Relaxed structures: TaNb6Mo2

Films of TaNb6Mo2 with (100) faces were cut to different thicknesses. Each has the bulk's composition, and bare surfaces. Indices refer to the conventional cell of the ordered crystal (C2/m). The in-plane lattice was held at the bulk's, and all atoms relaxed.

The (100) surface of TaNb6Mo2 (C2/m), 4.9 Å film, relaxed in r2SCAN:
9
Lattice="9.8445 0 0 0 3.2517 0 0 0 16.3608" pbc="T T F"
Nb 0.128 0 6.647
Nb 6.531 0 6.746
Mo 3.413 0 6.936
Nb 8.288 1.626 8.078
Ta 1.72 1.626 8.18
Nb 4.996 1.626 8.283
Mo 0.027 0 9.424
Nb 6.754 0 9.614
Nb 3.312 0 9.714

The (100) surface of TaNb6Mo2 (C2/m), 4.9 Å film, relaxed in PBEsol:
9
Lattice="9.7435 0 0 0 3.2234 0 0 0 16.3608" pbc="T T F"
Nb 0.141 0 6.64
Nb 6.436 0 6.748
Mo 3.393 0 6.93
Nb 8.204 1.612 8.057
Ta 1.702 1.612 8.18
Nb 4.945 1.612 8.304
Mo 0.012 0 9.431
Nb 6.713 0 9.613
Nb 3.264 0 9.72

The (100) surface of TaNb6Mo2 (C2/m), 14.6 Å film, relaxed in r2SCAN:
27
Lattice="9.8445 0 0 0 3.2517 0 0 0 26.0865" pbc="T T F"
Nb 0.332 0 6.491
Mo 2.95 0 6.693
Nb 6.796 0 6.658
Nb 4.923 1.626 7.952
Nb 8.386 1.626 8.115
Ta 1.691 1.626 8.317
Nb 6.599 0 9.698
Mo 0.044 0 9.831
Nb 3.467 0 9.837
Nb 1.713 1.626 11.441
Mo 5.049 1.626 11.381
Nb 8.363 1.626 11.392
Nb 6.666 0 12.933
Ta 3.44 0 13.043
Nb 0.215 0 13.153
Nb 5.167 1.626 14.645
Mo 1.831 1.626 14.705
Nb 8.362 1.626 14.694
Nb 3.414 0 16.25
Mo 6.837 0 16.256
Nb 0.281 0 16.388
Ta 5.19 1.626 17.77
Nb 8.339 1.626 17.971
Nb 1.958 1.626 18.134
Nb 0.085 0 19.429
Mo 3.931 0 19.393
Nb 6.549 0 19.596

The (100) surface of TaNb6Mo2 (C2/m), 14.6 Å film, relaxed in PBEsol:
27
Lattice="9.7435 0 0 0 3.2234 0 0 0 26.0865" pbc="T T F"
Nb 0.319 0 6.537
Nb 6.761 0 6.687
Mo 2.993 0 6.751
Nb 4.913 1.612 7.998
Nb 8.318 1.612 8.158
Ta 1.7 1.612 8.335
Nb 6.565 0 9.726
Mo 0.073 0 9.85
Nb 3.442 0 9.854
Mo 5.013 1.612 11.395
Nb 8.28 1.612 11.409
Nb 1.719 1.612 11.451
Nb 6.61 0 12.95
Ta 3.405 0 13.043
Nb 0.2 0 13.137
Nb 5.091 1.612 14.635
Mo 1.797 1.612 14.691
Nb 8.274 1.612 14.678
Nb 3.368 0 16.232
Mo 6.737 0 16.236
Nb 0.245 0 16.36
Ta 5.11 1.612 17.752
Nb 8.236 1.612 17.928
Nb 1.897 1.612 18.089
Mo 3.817 0 19.335
Nb 0.049 0 19.4
Nb 6.491 0 19.549

The (100) surface of TaNb6Mo2 (C2/m), 19.5 Å film, relaxed in r2SCAN:
36
Lattice="9.8445 0 0 0 3.2517 0 0 0 30.9493" pbc="T T F"
Nb 0.329 0 6.477
Nb 6.787 0 6.647
Mo 2.96 0 6.685
Nb 4.928 1.626 7.951
Nb 8.385 1.626 8.097
Ta 1.696 1.626 8.295
Nb 6.602 0 9.695
Mo 0.043 0 9.806
Nb 3.469 0 9.833
Nb 1.713 1.626 11.414
Mo 5.044 1.626 11.393
Nb 8.357 1.626 11.366
Nb 6.643 0 12.919
Ta 3.436 0 13.039
Nb 0.2 0 13.092
Mo 1.824 1.626 14.684
Nb 5.155 1.626 14.7
Nb 8.331 1.626 14.658
Nb 3.445 0 16.25
Nb 0.269 0 16.291
Mo 6.777 0 16.266
Ta 5.164 1.626 17.911
Nb 8.401 1.626 17.857
Nb 1.958 1.626 18.031
Nb 6.888 0 19.535
Nb 0.244 0 19.584
Mo 3.557 0 19.556
Nb 5.132 1.626 21.116
Mo 8.558 1.626 21.143
Nb 1.998 1.626 21.255
Ta 6.905 0 22.654
Nb 0.216 0 22.852
Nb 3.672 0 22.998
Nb 1.814 1.626 24.302
Mo 5.641 1.626 24.264
Nb 8.272 1.626 24.472

The (100) surface of TaNb6Mo2 (C2/m), 19.5 Å film, relaxed in PBEsol:
36
Lattice="9.7435 0 0 0 3.2234 0 0 0 30.9493" pbc="T T F"
Nb 0.306 0 6.543
Nb 6.731 0 6.699
Mo 2.986 0 6.76
Nb 4.902 1.612 8.016
Nb 8.301 1.612 8.155
Ta 1.69 1.612 8.333
Nb 6.554 0 9.742
Mo 0.06 0 9.845
Nb 3.435 0 9.866
Nb 1.713 1.612 11.444
Mo 5.003 1.612 11.425
Nb 8.272 1.612 11.402
Nb 6.595 0 12.954
Nb 0.195 0 13.097
Ta 3.408 0 13.055
Mo 1.805 1.612 14.686
Nb 5.098 1.612 14.7
Nb 8.261 1.612 14.667
Nb 3.414 0 16.249
Nb 0.252 0 16.282
Mo 6.708 0 16.263
Ta 5.105 1.612 17.895
Nb 8.318 1.612 17.853
Nb 1.917 1.612 17.995
Nb 0.241 0 19.548
Mo 3.51 0 19.524
Nb 6.799 0 19.505
Nb 5.078 1.612 21.083
Mo 8.453 1.612 21.104
Nb 1.958 1.612 21.207
Ta 6.822 0 22.616
Nb 0.212 0 22.794
Nb 3.611 0 22.933
Mo 5.526 1.612 24.189
Nb 1.781 1.612 24.251
Nb 8.206 1.612 24.406
